Relaxed structures: Ag2CdSnS3Se

In Ag2CdSnS3Se, one Ag atom in 8 was replaced by Mg, Co or Pb. All runs used one cell of 32 atoms, in which the atoms and the lattice relaxed.

Ag2CdSnS3Se (Cm), relaxed in r2SCAN+rVV10:
{"group": "Cm", "cell": {"a": 8.216, "b": 8.093, "c": 7.255, "beta": 124.21}, "sites": [["Ag", "4b", 0.4965, 0.2705, 0.9989], ["Cd", "2a", 0.0109, 0.5, 0.5181], ["S", "2a", 0.1353, 0, 0.2809], ["S", "4b", 0.128, 0.2389, 0.7571], ["Se", "2a", 0.1378, 0.5, 0.2537], ["Sn", "2a", 0.0103, 0, 0.5131]]}

Mg substituting for Ag in Ag2CdSnS3Se (Cm), 1 in 8, relaxed in r2SCAN:
32
Lattice="8.2999 0.0037 -0.0076 -4.1203 8.2273 5.9844 -4.1277 -8.2248 5.9758" pbc="T T T"
Se 4.239 -0.066 1.57
S 0.002 -0.025 1.676
Sn 2.098 4.147 3.042
Cd -2.06 -4.152 3.134
Sn 2.088 -4.139 3.092
Sn -1.988 0.028 3.102
Cd 2.099 0.044 3.119
Cd -2.048 4.103 3.064
S 2.07 -6.123 4.525
S -2.067 2.027 4.54
S 2.116 2.192 4.512
S 2.081 6.112 4.501
S 2.041 -2.132 4.582
S -1.981 -2.003 4.6
Ag 4.153 -6.4 5.935
Ag 0.017 2.33 5.946
Ag -0.005 5.996 5.949
Ag 4.149 6.352 5.942
Ag 0.002 -6.121 6.019
Mg 0.032 -2.123 6.022
Ag -4.125 -1.959 5.986
Ag -4.136 1.981 6.004
Se -4.051 -4.173 7.455
S -0.016 -4.064 7.543
Se 0.111 0.037 7.455
Se -4.057 4.162 7.523
S -4.159 0.006 7.581
S -0.017 4.154 7.703
Sn -6.114 -0.033 9.035
Cd -2.066 0.007 9.049
S -6.199 -2.005 10.473
S -6.177 1.922 10.496

Mg substituting for Ag in Ag2CdSnS3Se (Cm), 1 in 8, relaxed in PBEsol:
32
Lattice="8.2498 0.003 -0.0086 -4.0969 8.1729 5.8746 -4.1028 -8.1744 5.8727" pbc="T T T"
Se 4.198 -0.034 1.492
S 0.008 -0.02 1.598
Sn 2.093 -4.126 3.02
Sn -1.982 0.037 3.029
Cd -2.036 4.09 3.028
Sn 2.08 4.113 3.009
Cd -2.051 -4.127 3.063
Cd 2.08 0.041 3.051
S -2.045 -6.229 4.478
S 2.066 -6.103 4.477
S 2.062 -2.105 4.499
S -2.007 -1.996 4.511
S -2.067 2.023 4.487
S 2.09 2.141 4.474
S 2.066 6.085 4.474
S -2.057 6.167 4.474
Ag 4.13 -6.328 5.831
Ag 0.002 2.253 5.83
Ag 4.124 6.283 5.839
Ag 0.008 -6.038 5.889
Mg 0.03 -2.119 5.902
Ag -4.103 -1.951 5.893
Ag 4.129 1.955 5.879
Ag -0.004 5.978 5.853
Se -4.048 -4.141 7.308
Se 0.097 0.043 7.321
Se -4.045 4.118 7.35
S 0.002 -4.059 7.414
S -4.105 0.004 7.418
S 0.006 4.106 7.497
Sn -6.062 -0.031 8.892
Cd -2.052 -0.01 8.899

Mg substituting for Ag in Ag2CdSnS3Se (Cm), 1 in 8, relaxed in r2SCAN+rVV10:
32
Lattice="8.2598 0.0031 -0.0035 -4.098 8.1736 5.948 -4.1042 -8.1731 5.943" pbc="T T T"
Se 4.224 -0.089 1.547
S 0.024 -0.025 1.675
Cd -2.024 4.07 3.035
Sn 2.088 4.118 3.024
Cd -2.028 -4.124 3.125
Sn 2.076 -4.112 3.079
Sn -1.972 0.024 3.083
Cd 2.114 0.043 3.11
S 2.045 -6.086 4.514
S -2.065 2.017 4.521
S 2.105 2.178 4.5
S 2.06 6.076 4.479
S 2.035 -2.116 4.569
S -1.968 -1.994 4.587
Ag 4.121 -6.395 5.883
Ag 0.005 2.356 5.9
Ag -0.028 5.92 5.898
Ag 4.113 6.334 5.9
Ag -0.008 -6.088 6.011
Mg 0.034 -2.1 5.999
Ag -4.105 -1.953 5.951
Ag -4.121 1.964 5.978
Se -4.02 -4.167 7.394
Se 0.122 0.064 7.401
S -0.008 -4.037 7.506
S -4.12 0 7.535
Se -4.03 4.148 7.464
S -0.001 4.132 7.677
Sn -6.073 -0.031 8.98
Cd -2.034 0.011 8.994
S -6.18 -2.001 10.41
S -6.139 1.912 10.447

Co substituting for Ag in Ag2CdSnS3Se (Cm), 1 in 8, spin-polarized, relaxed in r2SCAN:
32
Lattice="8.2667 -0.0043 0.0291 -4.0858 8.1533 5.9192 -4.0775 -8.1382 5.9039" pbc="T T T"
Se 4.217 -0.066 1.626
S -0.008 -0.036 1.701
Cd -2.034 -4.083 3.147
Sn 2.071 -4.069 3.132
Sn -1.984 0.014 3.092
Cd 2.067 -0.014 3.206
S 2.081 -6.087 4.485
S -2.002 2.015 4.465
S 2.138 2.203 4.484
S 2.102 6.044 4.45
S -1.922 -1.933 4.611
S 1.925 -2.15 4.687
Ag 4.152 -6.36 5.889
Co -0.049 -2.109 5.911
Ag 4.124 -1.928 5.882
Ag -4.079 1.971 5.917
Ag 0.032 5.928 5.912
Ag 4.16 6.292 5.888
Ag 0.035 -6.014 6.029
Ag 0.046 2.263 5.965
Se -3.944 -4.119 7.347
Se 0.183 -0.104 7.269
S 0.048 -3.875 7.382
S -4.096 0.007 7.492
Se -4 4.131 7.467
S 0.002 4.116 7.692
Sn -1.915 -4.025 8.875
Cd 2.147 -4.049 8.887
Sn -6.078 -0.013 8.888
Cd -1.956 0.006 8.88
S -6.088 -1.963 10.348
S -6.08 1.898 10.403

Co substituting for Ag in Ag2CdSnS3Se (Cm), 1 in 8, spin-polarized, relaxed in PBEsol:
32
Lattice="8.2116 0.0076 0.0015 -4.0663 8.092 5.8112 -4.0813 -8.0865 5.7933" pbc="T T T"
Se 4.162 -0.034 1.547
S -0.01 -0.046 1.632
Sn 2.057 -4.042 3.046
Cd -2.023 -4.059 3.107
Sn -1.977 0 3.055
Cd 2.038 0.016 3.124
S 2.05 -6.064 4.412
S -2.018 2.029 4.408
S 2.08 2.166 4.448
S 2.059 6.018 4.4
S -2.005 6.112 4.395
S 1.921 -2.1 4.611
S -1.877 -1.954 4.603
Co 0.02 -2.09 5.743
Ag 4.119 -1.914 5.742
Ag 4.126 6.247 5.731
Ag 4.114 -6.303 5.752
Ag -4.069 1.958 5.802
Ag 0.018 5.914 5.813
Ag 0.039 -5.935 5.909
Ag 0.008 2.203 5.858
S 0.008 -3.79 7.149
Se 0.101 -0.148 7.067
Se -3.995 -4.099 7.176
S -4.098 0.003 7.311
Se -4.016 4.103 7.293
S 0.016 4.075 7.489
Sn -1.949 -4.008 8.701
Cd 2.067 -4.009 8.68
Sn -6.083 -0.021 8.719
Cd -1.998 -0.013 8.711
S -6.06 1.887 10.256

Co substituting for Ag in Ag2CdSnS3Se (Cm), 1 in 8, spin-polarized, relaxed in r2SCAN+rVV10:
32
Lattice="8.2223 -0.0115 0.0346 -4.0669 8.0982 5.882 -4.0443 -8.0818 5.8748" pbc="T T T"
Se 4.193 -0.089 1.606
S 0.01 -0.03 1.7
Cd -1.995 -4.047 3.14
Sn 2.061 -4.041 3.122
Sn -1.972 0.017 3.07
Cd 2.074 -0.02 3.204
S -2.002 2.009 4.446
S 2.077 6.008 4.428
S 2.055 -6.053 4.474
S 2.122 2.185 4.476
S -1.904 -1.913 4.597
S 1.906 -2.136 4.678
Ag 4.121 -6.357 5.837
Ag 4.099 -1.932 5.838
Ag 4.118 6.272 5.85
Co -0.052 -2.099 5.898
Ag -4.067 1.944 5.894
Ag 0.028 2.282 5.925
Ag 0.014 5.848 5.868
Ag 0.028 -5.979 6.026
Se 0.198 -0.085 7.214
Se -3.898 -4.109 7.286
S 0.076 -3.849 7.353
S -4.053 -0.009 7.447
Se -3.972 4.114 7.404
S 0.018 4.088 7.669
Cd -6.051 -4.018 8.803
Sn -1.889 -4.002 8.83
Sn -6.033 -0.011 8.834
Cd -1.919 0.009 8.826
S -6.058 -1.953 10.294
S -6.038 1.889 10.351

Pb substituting for Ag in Ag2CdSnS3Se (Cm), 1 in 8, relaxed in r2SCAN:
32
Lattice="8.282 -0.047 0.0818 -4.0972 8.1126 6.0014 -4.0036 -8.212 6.2027" pbc="T T T"
Se 4.175 0.043 1.5
S -0.056 0.084 1.671
Cd 2.064 0.025 3.135
Sn 6.182 0.106 3.071
Sn 2.191 3.999 3.297
Cd -1.834 4.15 3.32
S -2.332 -1.864 4.324
S 2.22 -2.158 4.587
S -2.026 1.948 4.619
S 2.23 -6.068 4.706
S -1.92 -6.019 4.695
S 2.095 2.029 4.731
S 2.156 6.004 4.671
S -1.922 6.278 4.661
Pb -0.171 -2.65 6.005
Ag -4.045 6.264 6.023
Ag -3.993 -6.241 6.153
Ag 0.123 -5.951 6.174
Ag -0.027 1.759 6.151
Ag 4.173 1.788 6.188
Ag 0.098 5.837 6.171
Ag 4.185 -2.012 6.292
Se -3.926 4.074 7.6
Se 0.164 -0.342 7.706
S 0.023 3.841 7.685
Se -3.768 -4.111 7.831
S -4.026 -0.03 7.819
S 0.26 -4.391 8.251
Cd 2.126 3.979 9.123
Sn -1.904 3.935 9.154
Cd -1.975 -0.149 9.314
Sn -6.02 -0.004 9.294

Pb substituting for Ag in Ag2CdSnS3Se (Cm), 1 in 8, relaxed in PBEsol:
32
Lattice="8.2636 -0.0337 0.0275 -4.1136 8.0718 5.901 -4.047 -8.1672 6.0756" pbc="T T T"
Se 4.164 0.071 1.387
S -0.042 0.076 1.602
Cd 2.082 0.048 3.019
Sn 6.175 0.102 2.976
Sn 2.109 3.987 3.215
Cd -1.909 4.094 3.264
S -2.322 -1.891 4.302
S 2.297 -2.096 4.454
S -2.001 -6.016 4.615
S 2.169 -6.021 4.622
S -2.058 1.939 4.592
S 2.063 2 4.647
S 2.098 6.001 4.599
S -1.995 6.197 4.611
Pb -0.085 -2.605 5.844
Ag -4.094 6.226 5.923
Ag 4.219 -6.256 6.048
Ag 0.064 -5.886 5.977
Ag -0.026 1.793 5.999
Ag 4.136 1.827 6.019
Ag 0.044 5.851 6.019
Ag -4.071 -1.983 6.127
Se -3.988 4.062 7.435
Se 0.097 -0.276 7.55
S 0.01 3.85 7.464
Se -3.922 -4.117 7.64
S -4.055 -0.016 7.624
S 0.138 -4.396 8.035
Sn -1.918 3.941 8.945
Cd 2.078 3.965 8.924
Cd -2.037 -0.12 9.136
Sn -6.04 -0.034 9.117

Pb substituting for Ag in Ag2CdSnS3Se (Cm), 1 in 8, relaxed in r2SCAN+rVV10:
32
Lattice="8.1218 -0.141 0.1812 -4.0384 8.0154 5.9865 -3.7573 -8.0187 6.188" pbc="T T T"
Se 4.031 -0.077 1.584
S -0.056 0.167 1.639
Sn 6.037 0.114 3.13
Cd 1.936 -0.088 3.224
Cd -1.642 4.253 3.303
Sn 2.286 3.826 3.359
S -2.336 -1.742 4.278
S -1.915 2.032 4.579
S 2.4 -6.084 4.744
S -1.64 -5.728 4.731
S 1.99 -2.248 4.687
S 2.213 5.814 4.746
S 2.052 1.902 4.813
Ag -3.881 6.237 6.035
Pb -0.416 -2.791 6.11
Ag -3.736 -5.892 6.182
Ag 0.358 -5.936 6.247
Ag 3.915 -1.731 6.236
Ag -0.114 1.552 6.239
Ag 4.125 1.63 6.217
Ag 0.187 5.644 6.226
Se -3.788 4.024 7.537
Se 0.328 -0.516 7.701
S 0.046 3.677 7.72
Se -3.328 -3.801 7.813
S -3.839 0.044 7.863
S 0.601 -4.354 8.3
Cd 2.12 3.961 9.134
Sn -1.867 3.803 9.192
Cd -1.773 -0.228 9.309
Sn -5.842 0.195 9.309
S -5.526 -1.693 10.882
